Crystal record: GdOI (Fddd)

The starting structure is Materials Project mp-752520.

Method
VASP relaxed the atoms and the lattice in PBE+U, with PBE PAW potentials (O, I, Gd), a 520 eV cutoff, Gaussian smearing of 0.05 eV, U = 6 eV on Gd f and 4×4×4 k-points along the computed cell's own vectors. The spins are collinear and spin–orbit coupling is left out, so no moment has an orbital part. An atom's moment is the part within a sphere round it, so the atoms' moments needn't add up to the cell's. In a test, a search of spin orders like the one below ended with antiparallel spins for three in four known antiferromagnets, and with parallel ones for seven in eight ferromagnets.

Computing times, on virtual CPUs of a shared Intel Xeon server
Method | k-points | Work | Runs | Total CPU time
PBE+U (VASP) | 4×4×4 | 1 cell of 12 atoms, relaxed | 9 | 11 h
A total includes any relaxation, mostly from another method's geometry, and further runs for band edges, spin states, other properties or references, whose cells and meshes can differ.

A machine-learned potential finds that the relaxed structure, once disturbed, distorts and gains about 203 meV per atom or more. The PBE+U formation energy is against the pure elements, each relaxed by the same method. It includes the fitted corrections of Wang et al. (2021) that the Materials Project uses: −0.687 eV for each O and −0.379 eV for each I. In a test on known compounds, such values lay typically 0.05 eV per atom from measured enthalpies, and over 0.18 in one case of ten. It doesn't show whether the crystal is stable against other compounds.

Structure
The crystal is orthorhombic (Fddd). Its 12-atom cell in extended XYZ format, in Å:
12
Lattice="0 5.7436 6.142 4.033 0 6.142 4.033 5.7436 0" pbc="T T T"
O 4.033 5.744 10.856
O 4.033 5.744 1.428
O 2.016 2.872 1.643
O 2.016 2.872 4.499
I 5.041 4.308 4.606
I 5.041 7.179 7.677
I 3.025 7.179 4.606
I 3.025 4.308 7.677
Gd 4.033 1.708 6.142
Gd 2.016 4.58 3.071
Gd 4.033 9.779 6.142
Gd 2.016 1.164 3.071

Spin moments in μB, in the same order of atoms:
PBE+U: 0.00 0.00 0.00 0.00 0.00 0.00 0.00 0.00 6.85 −6.85 −6.85 6.85

Results
Property | Method and value
Net spin moment of the 12-atom cell | PBE+U gives 0.00 μB
Formation energy | PBE+U gives −2.538 eV/atom
Volume | PBE+U gives 23.71 Å³ per atom

In PBE+U the state given has antiparallel spins that cancel, and a gap at the computed k-points. Its spins started with sizes of 7 μB on Gd. The crystal was first relaxed from a start with parallel spins, and two other patterns of signs were then tried at that geometry. The lower lay 1 meV per atom of Gd below the first state, so it was relaxed in its turn and is the one given. The first had parallel spins, with a net moment of 28.00 μB for this cell. So small a difference leaves the true order open. The relaxation kept the symmetry of the atoms and their starting spins. Any distortions of under 0.02 Å were then averaged out.